Computed properties of Mn2SnS6 (C2/m)

The starting structure is a calculated one from the Alexandria database (agm005756288).

The geometry is from r2SCAN+rVV10 (our DFT code, 500 eV cutoff) under symmetry constraints. Single-point runs followed with v2-sregTM (VASP). Values from rVV10 (our DFT code) follow a separate relaxation.

Computing times, on virtual CPUs of a shared AMD EPYC server
Method | k-points | One run
r2SCAN+rVV10 (our DFT code) | 7×7×3 | 64 s on 2 CPUs
r2SCAN+rVV10 (VASP) | 7×7×3 | not given
rVV10 (our DFT code) | 7×7×3 | 60 s on 1 CPU
r2SCAN+rVV10 (our DFT code, second run) | 7×7×3 | 64 s on 1 CPU
v2-sregTM (VASP) | 7×7×3 | not given
HSE06 (our DFT code) | 4×4×2 | 67 s on 2 CPUs
HISS (our DFT code) | 4×4×2 | 69 s on 2 CPUs
PBEsol+DMFT (w2dynamics) | 10×10×4 | not given
One run is the wall time to compute the 9-atom cell from scratch, at fixed geometry with those k-points, plus any analysis of its bands, orbitals and charges, which differs between methods. DMFT's k-points and times are for primitive cells, which can have fewer atoms, and one run covers its bands and all the iterations of its loop.

The formation energy's elemental references include antiferromagnetic fcc Mn and the S8 molecule. v2-sregTM is a simplified and regularised form of Tao and Mo's meta-GGA. v2-sregTM typically makes a semiconductor's gap 0.9 eV too narrow. Bulk Mn2SnS6 was computed with parallel spins. At its relaxed geometry under rVV10, the lower of two antiparallel starts ends within 15 meV per magnetic atom, so the true order is left open.

Band gap (eV): r2SCAN+rVV10 gives 0.49, rVV10 gives 0.00, v2-sregTM gives 0.28
Formation energy (eV/atom): r2SCAN+rVV10 gives −0.768, rVV10 gives −0.605
Spin moment per atom (μB): r2SCAN+rVV10 gives 0.67, rVV10 gives 0.66, v2-sregTM gives 0.67
Volume per atom (Å³): r2SCAN+rVV10 gives 19.94, rVV10 gives 20.04
Bulk modulus (GPa): rVV10 gives 38
Harmonic-mean hole mass (m_e): r2SCAN+rVV10 gives 0.94

In r2SCAN+rVV10 the valence edge is mainly S p; the conduction edge is mainly S p and Mn d. Dynamical mean-field theory (PBEsol+DMFT in w2dynamics; U = 6 eV and J = 0.76 eV on Mn d; a static U of 3 eV on S p) describes the paramagnet at 600 K. Such results depend on U and J, and a gap is typically 0.6 eV off. The paramagnet is an insulator, whose states are 3% Mn d just below the gap and 58% just above. It has a gap of about 0.9 eV and unscreened d moments of up to 3.2 μB.

At 0 K, rVV10 finds no imaginary vibration at the zone centre.

The crystal is monoclinic (C2/m). Its primitive cell in POSCAR format:
Mn2SnS6
1.0
0 -3.4822 0
-6.5437 1.7411 -0.065
2.2452 0 -7.855
S Mn Sn
6 2 1
Direct
0.8502 0.7003 0.4807
0.1498 0.2997 0.5193
0.802 0.6039 0.8457
0.198 0.3961 0.1543
0.4844 0.9689 0.216
0.5156 0.0311 0.784
0.6719 0.3438 0.3368
0.3281 0.6562 0.6632
0 0 0